Crystal record: Tl2ZnI3Cl (P21)

Tl2ZnI3Cl was modelled from Tl2ZnBr4 (P21; itself made from Tl2ZnI4 by substitution) by replacing Br by I, then replacing 25% of the I by Cl in an ordered pattern.

How was it computed?
GPAW relaxed the cell in PBE, with GPAW's PBE PAW data sets, plane waves to 550 eV, Gaussian smearing of 0.02 eV. That geometry also served for the hybrid PBE0 (VASP). A copy was also relaxed with the machine-learned potential PET-OMAD-S.

Computing times, on virtual CPUs of a shared server
Method | k-points | One run
PBE (GPAW) | 4×3×3 | 5 min on 8 CPUs
SCAN (VASP) | 4×3×3 | not given
PBE0 (VASP) | 2×2×2 | not given
PET-OMAD-S | n/a | under 1 s on 1 CPU
One run is the wall time to compute the 14-atom cell from scratch, at fixed geometry with those k-points, plus any analysis of its bands, orbitals and charges, which differs between methods.

An atom moved by 0.8 Å as the cell relaxed, so its bonds may not be those that it was built with. Spin-orbit coupling is left out of the properties listed below, though the crystal holds I and Tl. The formation energy's elemental references include the I2 molecule.

Where are the atoms?
data_Tl2ZnI3Cl
_symmetry_space_group_name_H-M 'P21'
_symmetry_Int_Tables_number 4
_cell_length_a 8.101
_cell_length_b 7.91
_cell_length_c 9.684
_cell_angle_alpha 90
_cell_angle_beta 109.64
_cell_angle_gamma 90
loop_
_atom_site_label
_atom_site_fract_x
_atom_site_fract_y
_atom_site_fract_z
Zn1 0.2258 0.0077 0.7877
I1 0.0006 0.7613 0.2581
Cl1 0.9408 0.267 0.2833
I2 0.4264 0.0497 0.6252
I3 0.4018 0.9884 0.0715
Tl1 0.2335 0.4617 0.5477
Tl2 0.2348 0.577 0.033

What is known of its stability?
At 0 K, local-orbital AM05 in the program SIESTA finds no imaginary vibration at the zone centre.

What does the calculation predict?
Property | PBE | PBE0 | PET-OMAD-S
Band gap (eV) | 3.08 | 4.66 | n/a
Formation energy (eV/atom) | −0.859 | n/a | −0.805
Volume per atom (Å³) | 41.74 | n/a | 36.16
Bulk modulus (GPa) | n/a | n/a | 9

In PBE the gap is indirect; the valence edge is mainly I p and Tl s; the conduction edge is mainly Tl p and Zn s.